Monoclinic Mg2Hg4S4TeSe from first principles

This crystal was built from MgCd2S2Te (Imm2; itself made from CdS by substitution) by replacing 50% of the Te by Se in an ordered pattern, then replacing Cd by Hg.

HSE06: hybrid DFT (VASP), gave the structure
r2SCAN: meta-GGA DFT (VASP), relaxed for itself
PET-OMat-S: machine-learned potential, relaxed for itself

Computing times, on virtual CPUs of a shared Intel Xeon server
Method | k-points | One run
HSE06 (VASP) | 2×2×2 | 3.6 min on 4 CPUs
r2SCAN (VASP) | 4×5×5 | 3.6 min on 4 CPUs
LMBJ (VASP) | 4×5×5 | 6.8 min on 2 CPUs
r2SCAN+rVV10 (VASP) | 4×5×5 | 7.8 min on 2 CPUs
B1WC (VASP) | 2×3×3 | 2 min on 16 CPUs
PET-OMat-S | n/a | under 1 s on 1 CPU
One run is the wall time to compute the 12-atom cell from scratch, at fixed geometry with those k-points, plus any analysis of its bands, orbitals and charges, which differs between methods. Semilocal runs correct the energies, forces and stresses of HSE06 (VASP) for a coarse k-mesh, and a single run's time leaves them out.

Spin-orbit coupling is left out of the properties listed below, though the crystal holds Hg and Te. The formation energy's elemental references include the S8 molecule. The HSE06 k-mesh is coarse, which can put its gap about 0.05 eV off.

Property | HSE06 | r2SCAN | PET-OMat-S
Band gap (eV) | 1.23 | 0.68 | n/a
Formation energy (eV/atom) | −0.602 | −0.601 | −0.488
Volume per atom (Å³) | 26.97 | 27.01 | 27.84
Bulk modulus (GPa) | n/a | n/a | 45
Harmonic-mean electron mass (m_e) | 0.123 | 0.095 | n/a
Harmonic-mean hole mass (m_e) | 0.29 | 0.23 | n/a

In HSE06 the gap is direct in this ordered cell; the valence edge is mainly S p and Te p; the conduction edge is mainly Hg s and S s. PBEsol in the program VASP disagrees on the band gap, giving 0.26 eV.

At 0 K, PET-OMat-S finds no imaginary vibration at the zone centre.

Monoclinic, Cm (No. 8), with a = 7.349 Å, b = 12.680 Å, c = 7.348 Å, β = 109.0°
Mg 2a (0.472, 0, 0.998), 2a (0.999, 0, 0.529)
S 4b (0.379, 0.1626, 0.122), 4b (0.379, 0.3339, 0.621)
Hg 4b (0.006, 0.3308, 0.494), 4b (0.007, 0.1754, 0.994)
Se 2a (0.369, 0, 0.629)
Te 2a (0.867, 0, 0.132)

Mg has 2 S at 2.44 to 2.46, 1 Se at 2.56 to 2.57 and 1 Te at 2.75 to 2.76 Å.